Relaxed structures: BaFeCoAs2

In BaFeCoAs2, one Fe atom in 5 was replaced by Ni or Mo. All runs used one cell of 25 atoms, in which the atoms and the lattice relaxed.

Ni substituting for Fe in BaFeCoAs2 (I-4m2), 1 in 5, relaxed in PBE (VASP):
{"group": "I-4", "cell": {"a": 8.774, "c": 12.925}, "sites": [["As", "4e", 0, 0, 0.1524], ["As", "8g", 0.1009, 0.3005, 0.6529], ["As", "8g", 0.1023, 0.2949, 0.3478], ["Ba", "2b", 0, 0, 0.5], ["Ba", "8g", 0.0997, 0.3006, 0.0017], ["Co", "2d", 0, 0.5, 0.75], ["Co", "8g", 0.0998, 0.7998, 0.2498], ["Fe", "8g", 0.0991, 0.7999, 0.7497], ["Ni", "2c", 0, 0.5, 0.25]]}

Mo substituting for Fe in BaFeCoAs2 (I-4m2), 1 in 5, relaxed in PBE (VASP):
{"group": "I-4", "cell": {"a": 8.864, "c": 12.885}, "sites": [["As", "4f", 0, 0.5, 0.0959], ["As", "8g", 0.0983, 0.7987, 0.9052], ["As", "8g", 0.105, 0.7908, 0.6011], ["Ba", "2d", 0, 0.5, 0.75], ["Ba", "8g", 0.0982, 0.7988, 0.2481], ["Co", "2a", 0, 0, 0], ["Co", "8g", 0.0999, 0.3024, 0.4999], ["Fe", "8g", 0.0996, 0.2982, 0.003], ["Mo", "2b", 0, 0, 0.5]]}
